Computed properties of Al4AsSe3 (I4/mmm)

Al4AsSe3 was derived from Sc4AsS3 (I4/mmm) by replacing Sc by Al, then replacing S by Se.

We optimised the atoms and lattice with plane-wave r2SCAN in our DFT code, keeping the symmetry. We then ran RPA@r2SCAN (VASP) on the result. For comparison we relaxed it with the hybrid HSE06 (our DFT code) and PBEsol (our DFT code).

Computing times, on virtual CPUs of a shared AMD EPYC server
Method | k-points | One run
r2SCAN (our DFT code) | 10×10×10 | 88 s on 1 CPU
PBEsol (our DFT code) | 10×10×10 | 46 s on 1 CPU
r2SCAN (our DFT code, second run) | 10×10×10 | 50 s on 1 CPU
HSE06 (our DFT code) | 8×8×8 | 43 s on 8 CPUs
HISS (our DFT code) | 8×8×8 | 60 s on 8 CPUs
RPA@r2SCAN (VASP) | n/a | not given
One run is the wall time to compute the 8-atom cell from scratch, at fixed geometry with those k-points, plus any analysis of its bands, orbitals and charges, which differs between methods. The RPA's time for a cell covers about twenty starts of its program, on the primitive cell and several k-meshes, which count as one run.

The RPA's numerical error is about 5 meV per atom in a crystal with a clear gap and 15 in one without, or at times three times that, so it doesn't resolve smaller differences. HSE06 tends to make a metal's bands too wide and its moments too large, so a GGA is often nearer to measurement. The density of states is a broadened average over interpolated bands, and can be 20% or more from the value at the Fermi level itself.

Property | r2SCAN | HSE06 | PBEsol | RPA@r2SCAN
Formation energy (eV/atom) | −0.454 | −0.470 | −0.453 | −0.543
Volume per atom (Å³) | 19.47 | 19.27 | 19.12 | n/a
Bulk modulus (GPa) | n/a | 78 | 77 | n/a
Density of states at E_F (states/eV per atom) | 0.30 | 0.29 | 0.31 | n/a
Shear modulus (GPa) | n/a | n/a | 36 | n/a
Debye temperature from elasticity (K) | n/a | n/a | 350 | n/a

It has no band gap in r2SCAN, and the states at the Fermi level are mainly Al s and Al p. It has none in HSE06 or HISS either.

At 0 K, r2SCAN finds no imaginary vibration at the zone centre, though the machine-learned potential SevenNet-0 finds it unstable, with imaginary vibration at the zone centre (down to 25i cm⁻¹).

The crystal is tetragonal (I4/mmm). Its primitive cell in extended XYZ format, in Å:
8
Lattice="5.3971 0 3.7984 5.3971 0 -3.7984 -5.3971 3.7984 0" pbc="T T T"
Se 5.397 0 0
Se 2.699 1.899 1.899
Se 2.699 1.899 -1.899
Al 0 1.899 1.899
Al 0 1.899 -1.899
Al 2.603 0 0
Al 8.191 0 0
As 0 0 0